Relaxed structures: TaCrGaC

In TaCrGaC, one C atom in 8 (next to 6 Cr) was replaced by Si, Ge or Se. All runs used one cell of 32 atoms, in which the atoms and the lattice relaxed.

TaCrGaC (P-3m1), relaxed in HSE06:
{"group": "P-3m1", "cell": {"a": 2.985, "c": 12.922}, "sites": [["C", "1a", 0, 0, 0], ["C", "1b", 0, 0, 0.5], ["Cr", "2d", "1/3", "2/3", 0.4231], ["Ga", "2d", "1/3", "2/3", 0.7278], ["Ta", "2d", "1/3", "2/3", 0.0984]]}

Si substituting for C (next to 6 Cr) in TaCrGaC (P-3m1), 1 in 8, spin-polarized, relaxed in r2SCAN (doubtful: the cells may be in different spin or electronic states, so their differences needn't come from the stated change):
{"group": "P-3m1", "cell": {"a": 6.161, "c": 13.118}, "sites": [["C", "1a", 0, 0, 0], ["C", "3e", 0, 0.5, 0], ["C", "3f", 0, 0.5, 0.5], ["Cr", "2d", "1/3", "2/3", 0.5849], ["Cr", "6i", 0.1867, 0.3735, 0.4149], ["Ga", "2d", "1/3", "2/3", 0.2584], ["Ga", "6i", 0.1662, 0.3324, 0.7364], ["Si", "1b", 0, 0, 0.5], ["Ta", "2d", "1/3", "2/3", 0.9057], ["Ta", "6i", 0.1664, 0.3327, 0.0948]]}

Si substituting for C (next to 6 Cr) in TaCrGaC (P-3m1), 1 in 8, spin-polarized, relaxed in PBEsol:
{"group": "P-3m1", "cell": {"a": 6.094, "c": 12.783}, "sites": [["C", "1a", 0, 0, 0], ["C", "3e", 0, 0.5, 0], ["C", "3f", 0, 0.5, 0.5], ["Cr", "2d", "1/3", "2/3", 0.5792], ["Cr", "6i", 0.1875, 0.3751, 0.4182], ["Ga", "2d", "1/3", "2/3", 0.2628], ["Ga", "6i", 0.1667, 0.3335, 0.7296], ["Si", "1b", 0, 0, 0.5], ["Ta", "2d", "1/3", "2/3", 0.9031], ["Ta", "6i", 0.1662, 0.3324, 0.0972]]}

Ge substituting for C (next to 6 Cr) in TaCrGaC (P-3m1), 1 in 8, spin-polarized, relaxed in r2SCAN (doubtful: the cells may be in different spin or electronic states, so their differences needn't come from the stated change):
{"group": "P-3m1", "cell": {"a": 6.177, "c": 13.121}, "sites": [["C", "1a", 0, 0, 0], ["C", "3e", 0, 0.5, 0], ["C", "3f", 0, 0.5, 0.5], ["Cr", "2d", "1/3", "2/3", 0.5833], ["Cr", "6i", 0.1891, 0.3782, 0.4131], ["Ga", "2d", "1/3", "2/3", 0.2568], ["Ga", "6i", 0.1673, 0.3346, 0.7367], ["Ge", "1b", 0, 0, 0.5], ["Ta", "2d", "1/3", "2/3", 0.9063], ["Ta", "6i", 0.1662, 0.3324, 0.0946]]}

Ge substituting for C (next to 6 Cr) in TaCrGaC (P-3m1), 1 in 8, spin-polarized, relaxed in PBEsol:
{"group": "P-3m1", "cell": {"a": 6.11, "c": 12.798}, "sites": [["C", "1a", 0, 0, 0], ["C", "3e", 0, 0.5, 0], ["C", "3f", 0, 0.5, 0.5], ["Cr", "2d", "1/3", "2/3", 0.5809], ["Cr", "6i", 0.1921, 0.3843, 0.4169], ["Ga", "2d", "1/3", "2/3", 0.2606], ["Ga", "6i", 0.1663, 0.3327, 0.7301], ["Ge", "1b", 0, 0, 0.5], ["Ta", "2d", "1/3", "2/3", 0.9033], ["Ta", "6i", 0.1661, 0.3322, 0.0968]]}

Ge substituting for C (next to 6 Cr) in TaCrGaC (P-3m1), 1 in 8, spin-polarized, relaxed in HSE06 (doubtful):
{"group": "P-3m1", "cell": {"a": 6.243, "c": 13.391}, "sites": [["C", "1a", 0, 0, 0], ["C", "3e", 0, 0.5, 0], ["C", "3f", 0, 0.5, 0.5], ["Cr", "2d", "1/3", "2/3", 0.5828], ["Cr", "6i", 0.1841, 0.3681, 0.4107], ["Ga", "2d", "1/3", "2/3", 0.2526], ["Ga", "6i", 0.1686, 0.3372, 0.7424], ["Ge", "1b", 0, 0, 0.5], ["Ta", "2d", "1/3", "2/3", 0.9109], ["Ta", "6i", 0.1662, 0.3324, 0.0908]]}

Se substituting for C (next to 6 Cr) in TaCrGaC (P-3m1), 1 in 8, relaxed in r2SCAN:
{"group": "P-3m1", "cell": {"a": 6.149, "c": 12.849}, "sites": [["C", "1a", 0, 0, 0], ["C", "3e", 0, 0.5, 0], ["C", "3f", 0, 0.5, 0.5], ["Cr", "2d", "1/3", "2/3", 0.5824], ["Cr", "6i", 0.1928, 0.3856, 0.4175], ["Ga", "2d", "1/3", "2/3", 0.261], ["Ga", "6i", 0.1677, 0.3354, 0.7312], ["Se", "1b", 0, 0, 0.5], ["Ta", "2d", "1/3", "2/3", 0.9032], ["Ta", "6i", 0.1662, 0.3324, 0.0969]]}

Se substituting for C (next to 6 Cr) in TaCrGaC (P-3m1), 1 in 8, relaxed in PBEsol:
{"group": "P-3m1", "cell": {"a": 6.124, "c": 12.766}, "sites": [["C", "1a", 0, 0, 0], ["C", "3e", 0, 0.5, 0], ["C", "3f", 0, 0.5, 0.5], ["Cr", "2d", "1/3", "2/3", 0.5808], ["Cr", "6i", 0.1917, 0.3834, 0.4178], ["Ga", "2d", "1/3", "2/3", 0.2614], ["Ga", "6i", 0.1672, 0.3344, 0.7307], ["Se", "1b", 0, 0, 0.5], ["Ta", "2d", "1/3", "2/3", 0.9034], ["Ta", "6i", 0.1662, 0.3324, 0.0968]]}

Se substituting for C (next to 6 Cr) in TaCrGaC (P-3m1), 1 in 8, relaxed in HSE06:
{"group": "P-3m1", "cell": {"a": 6.125, "c": 12.803}, "sites": [["C", "1a", 0, 0, 0], ["C", "3e", 0, 0.5, 0], ["C", "3f", 0, 0.5, 0.5], ["Cr", "2d", "1/3", "2/3", 0.5847], ["Cr", "6i", 0.1913, 0.3826, 0.4206], ["Ga", "2d", "1/3", "2/3", 0.2636], ["Ga", "6i", 0.1668, 0.3335, 0.7298], ["Se", "1b", 0, 0, 0.5], ["Ta", "2d", "1/3", "2/3", 0.9027], ["Ta", "6i", 0.1664, 0.3328, 0.0967]]}
